Computed properties of MnCo2 (Fmmm)

This crystal was derived from MnFe2 (Fmmm; itself made from Fe by substitution) by replacing Fe by Co.

The geometry is from PBEsol (VASP, 500 eV cutoff) under symmetry constraints. Single-point runs followed with SCAN (VASP). Values from the machine-learned potential PET-OMat-S follow a separate relaxation.

Computing times, on virtual CPUs of a shared Intel Xeon server
Method | k-points | One run
PBEsol (VASP) | 16×16×16 | 3.8 min on 4 CPUs
SCAN (VASP) | 16×16×16 | 10 min on 4 CPUs
PET-OMat-S | n/a | under 1 s on 1 CPU
One run is the wall time to compute the 3-atom cell from scratch, at fixed geometry with those k-points, plus any analysis of its bands, orbitals and charges, which differs between methods.

The formation energy's elemental references include antiferromagnetic fcc Mn. The density of states is a broadened average over interpolated bands, and can be 20% or more from the value at the Fermi level itself. Bulk MnCo2 (MnCo2) was computed with parallel spins. At its relaxed geometry under PBEsol, the lower of two antiparallel starts ends about 55 meV per magnetic atom higher, and no other order was tried.

data_MnCo2
_symmetry_space_group_name_H-M 'Fmmm'
_symmetry_Int_Tables_number 69
_cell_length_a 2.717
_cell_length_b 3.975
_cell_length_c 11.888
_cell_angle_alpha 90
_cell_angle_beta 90
_cell_angle_gamma 90
loop_
_atom_site_label
_atom_site_fract_x
_atom_site_fract_y
_atom_site_fract_z
Mn1 0 0 0
Co1 0 0 0.3337

At 0 K, PET-OMat-S finds no imaginary vibration in a supercell of 48 atoms. In PBEsol it is unstable against its elements.

Formation energy (eV/atom): PBEsol gives 0.147, PET-OMat-S gives 0.094
Spin moment per atom (μB): PBEsol gives 1.68, SCAN gives 2.20
Volume per atom (Å³): PBEsol gives 10.70, PET-OMat-S gives 11.27
Bulk modulus (GPa): PET-OMat-S gives 123
Density of states within 0.4 eV of E_F (states/eV per atom): PBEsol gives 1.63, SCAN gives 0.76

It has no band gap in PBEsol, and the states at the Fermi level are mainly Co d and Mn d. The force field MEAM has no result, as it relaxes the crystal to another structure.